Relaxed structures: NdBr3

In NdBr3, every Nd atom was replaced by La, Ce, Pr or Eu. Each began in the structure of NdBr3, and the atoms and the lattice relaxed within its symmetry.

NdBr3 (Cmcm), spin-polarized, relaxed in rev-vdW-DF2 (VASP):
{"group": "Cmcm", "cell": {"a": 4.126, "b": 12.601, "c": 9.08}, "sites": [["Br", "4c", 0, 0.4193, 0.25], ["Br", "8f", 0, 0.144, 0.0645], ["Nd", "4c", 0, 0.2427, 0.75]]}

NdBr3 (Cmcm), spin-polarized, relaxed in r2SCAN+D3(BJ) (VASP):
{"group": "Cmcm", "cell": {"a": 4.13, "b": 12.645, "c": 9.108}, "sites": [["Br", "4c", 0, 0.4179, 0.25], ["Br", "8f", 0, 0.1449, 0.0651], ["Nd", "4c", 0, 0.2428, 0.75]]}

LaBr3 (Cmcm), relaxed in rev-vdW-DF2 (VASP):
{"group": "Cmcm", "cell": {"a": 4.244, "b": 12.486, "c": 9.248}, "sites": [["Br", "4c", 0, 0.4219, 0.25], ["Br", "8f", 0, 0.1428, 0.0636], ["La", "4c", 0, 0.245, 0.75]]}

CeBr3 (Cmcm), spin-polarized, relaxed in rev-vdW-DF2 (VASP):
{"group": "Cmcm", "cell": {"a": 4.131, "b": 12.588, "c": 9.201}, "sites": [["Br", "4c", 0, 0.4209, 0.25], ["Br", "8f", 0, 0.1432, 0.0641], ["Ce", "4c", 0, 0.2442, 0.75]]}

CeBr3 (Cmcm), spin-polarized, relaxed in r2SCAN+D3(BJ) (VASP):
{"group": "Cmcm", "cell": {"a": 4.153, "b": 12.622, "c": 9.206}, "sites": [["Br", "4c", 0, 0.4211, 0.25], ["Br", "8f", 0, 0.1441, 0.0642], ["Ce", "4c", 0, 0.2431, 0.75]]}

PrBr3 (Cmcm), spin-polarized, relaxed in rev-vdW-DF2 (VASP):
{"group": "Cmcm", "cell": {"a": 4.126, "b": 12.574, "c": 9.167}, "sites": [["Br", "4c", 0, 0.4191, 0.25], ["Br", "8f", 0, 0.1434, 0.0645], ["Pr", "4c", 0, 0.2445, 0.75]]}

PrBr3 (Cmcm), spin-polarized, relaxed in r2SCAN+D3(BJ) (VASP):
{"group": "Cmcm", "cell": {"a": 4.138, "b": 12.675, "c": 9.135}, "sites": [["Br", "4c", 0, 0.4202, 0.25], ["Br", "8f", 0, 0.1447, 0.0643], ["Pr", "4c", 0, 0.2421, 0.75]]}

EuBr3 (Cmcm), spin-polarized, relaxed in rev-vdW-DF2 (VASP):
{"group": "Cmcm", "cell": {"a": 4.086, "b": 12.586, "c": 9.092}, "sites": [["Br", "4c", 0, 0.4196, 0.25], ["Br", "8f", 0, 0.1417, 0.0639], ["Eu", "4c", 0, 0.2452, 0.75]]}

EuBr3 (Cmcm), spin-polarized, relaxed in r2SCAN+D3(BJ) (VASP):
{"group": "Cmcm", "cell": {"a": 4.07, "b": 12.82, "c": 9.102}, "sites": [["Br", "4c", 0, 0.4162, 0.25], ["Br", "8f", 0, 0.1428, 0.0656], ["Eu", "4c", 0, 0.2451, 0.75]]}

LaBr3 (Cmcm), held on the lattice of NdBr3, relaxed in rev-vdW-DF2 (VASP):
{"group": "Cmcm", "cell": {"a": 4.127, "b": 12.598, "c": 9.08}, "sites": [["Br", "4c", 0, 0.4242, 0.25], ["Br", "8f", 0, 0.1409, 0.0626], ["La", "4c", 0, 0.2437, 0.75]]}

LaBr3 (Cmcm), held on the lattice of NdBr3, relaxed in r2SCAN+D3(BJ) (VASP):
{"group": "Cmcm", "cell": {"a": 4.13, "b": 12.641, "c": 9.108}, "sites": [["Br", "4c", 0, 0.423, 0.25], ["Br", "8f", 0, 0.1417, 0.0631], ["La", "4c", 0, 0.2437, 0.75]]}
